Crystal record: LaCu2P2 (P-3m1)

The starting structure is a calculated one from the Alexandria database (agm002232293).

How was it computed?
Our DFT code relaxed the cell in r2SCAN, with our DFT code's soft PAW datasets, plane waves to 500 eV, Gaussian smearing of 0.1 eV. A copy was also relaxed with PBEsol (our DFT code).

Computing times, on virtual CPUs of a shared AMD EPYC server
Method | k-points | One run
r2SCAN (our DFT code) | 11×11×6 | 34 s on 1 CPU
PBEsol (our DFT code) | 11×11×6 | 21 s on 1 CPU
TPSS (Quantum ESPRESSO) | 11×11×6 | not given
SCAN+rVV10 (VASP) | 11×11×6 | not given
HSE06 (our DFT code) | 9×9×5 | 51 s on 4 CPUs
HSE03 (our DFT code) | 9×9×5 | 44 s on 4 CPUs
One run is the wall time to compute the 5-atom cell from scratch, at fixed geometry with those k-points, plus any analysis of its bands, orbitals and charges, which differs between methods.

The formation energy's elemental references include orthorhombic P. The plasma energy is the unscreened one, from the bands' slopes on the Fermi surface, which was sampled on a fine grid of its own, and not on the k-mesh. It is not the plasmon's energy, which is shifted by transitions between bands. Among metals that have been measured, Drude fits to optical data mostly come within 10% of such values for simple and noble metals. They are up to about 40% lower for transition metals and their compounds, and lower still for strongly correlated ones. The mean over directions is a root mean square. The resistivity is only the part that phonons cause in a perfect, ordered crystal, by the Boltzmann equation with harmonic phonons and no thermal expansion. In tests, half of 74 compounds measured 1.1 to 2 times r2SCAN's value, or 1.2 to 2.1 times PBEsol's, in part from their defects. A quarter measured more, carbides often several times as much, and a few about a third less than was computed. The mean over directions is the inverse of the mean conductivity, and is near a polycrystal's value.

Where are the atoms?
The crystal is trigonal, P-3m1 (No. 164), with a = 3.976 Å, c = 6.727 Å. Its sites are P 2d (2/3, 1/3, 0.281); Cu 2d (1/3, 2/3, 0.371); La 1a (0, 0, 0).

What is known of its stability?
At 0 K, r2SCAN finds no imaginary vibration in a supercell of 160 atoms.

What does the calculation predict?
Property | Method and value
Formation energy (eV/atom) | r2SCAN gives −0.804, PBEsol gives −0.729
Volume per atom (Å³) | r2SCAN gives 18.42, PBEsol gives 17.80
Resistivity from phonons at 300 K (mean over directions), in μΩ cm | r2SCAN gives 23.0, PBEsol gives 21.4
Drude plasma energy (mean over directions), in eV | r2SCAN gives 4.14, PBEsol gives 4.24

It has no band gap in r2SCAN, and the states at the Fermi level are mainly P p and Cu d. It has none in HSE06 or HSE03 either.